Computed properties of Pt3CoAl4 (Cmmm)

This crystal was modelled from Ir3CoAl4 (Cmmm; itself made from IrAl by substitution) by replacing Ir by Pt.

How was it computed?
Structure relaxed by r2SCAN in our DFT code. Relaxed separately: the hybrid HSE06 (our DFT code) and PBEsol (our DFT code).

Computing times, on virtual CPUs of a shared AMD EPYC server
Method | k-points | One run
r2SCAN (our DFT code) | 7×7×8 | 65 s on 1 CPU
PBEsol (our DFT code) | 7×7×8 | 40 s on 1 CPU
TM (VASP) | 7×7×8 | not given
r2SCAN (our DFT code, second run) | 7×7×8 | 44 s on 1 CPU
HSE06 (our DFT code) | 6×6×7 | 46 s on 4 CPUs
HISS (our DFT code) | 6×6×7 | 46 s on 4 CPUs
One run is the wall time to compute the 8-atom cell from scratch, at fixed geometry with those k-points, plus any analysis of its bands, orbitals and charges, which differs between methods.

A machine-learned potential finds that this structure, once disturbed, distorts and gains at least 10 meV per atom. The properties listed below are for a state with no moment on Co. HSE06 tends to make a metal's bands too wide and its moments too large, so a GGA is often nearer to measurement. The density of states is a broadened average over interpolated bands, and can be 20% or more from the value at the Fermi level itself.

Where are the atoms?
The crystal is orthorhombic (Cmmm). Its primitive cell in extended XYZ format, in Å:
8
Lattice="2.861 -4.4245 0 2.861 4.4245 0 0 0 4.3538" pbc="T T T"
Al 1.431 -2.212 0
Al 1.431 2.212 0
Al 4.295 0 2.177
Al 1.427 0 2.177
Co 2.861 0 0
Pt 2.861 -2.047 2.177
Pt 2.861 2.047 2.177
Pt 0 0 0

What does the calculation predict?
Property | Method and value
Formation energy (eV/atom) | r2SCAN gives −0.854, HSE06 gives −0.908, PBEsol gives −0.838
Volume per atom (Å³) | r2SCAN gives 13.78, HSE06 gives 13.76, PBEsol gives 13.69
Bulk modulus (GPa) | r2SCAN gives 190, HSE06 gives 185, PBEsol gives 191
Density of states within 0.4 eV of E_F (states/eV per atom) | r2SCAN gives 0.40, HSE06 gives 0.24, PBEsol gives 0.43
Shear modulus (GPa) | r2SCAN gives 55, PBEsol gives 49

It has no band gap in r2SCAN, and the states at the Fermi level are mainly Co d, Pt d and Al p. It has none in HSE06 or HISS either. The machine-learned potential SevenNet-0 disagrees on the shear modulus, giving 22 GPa.

What is known of its stability?
At 0 K, PBEsol finds it unstable, with imaginary vibration at the zone centre (down to 39i cm⁻¹).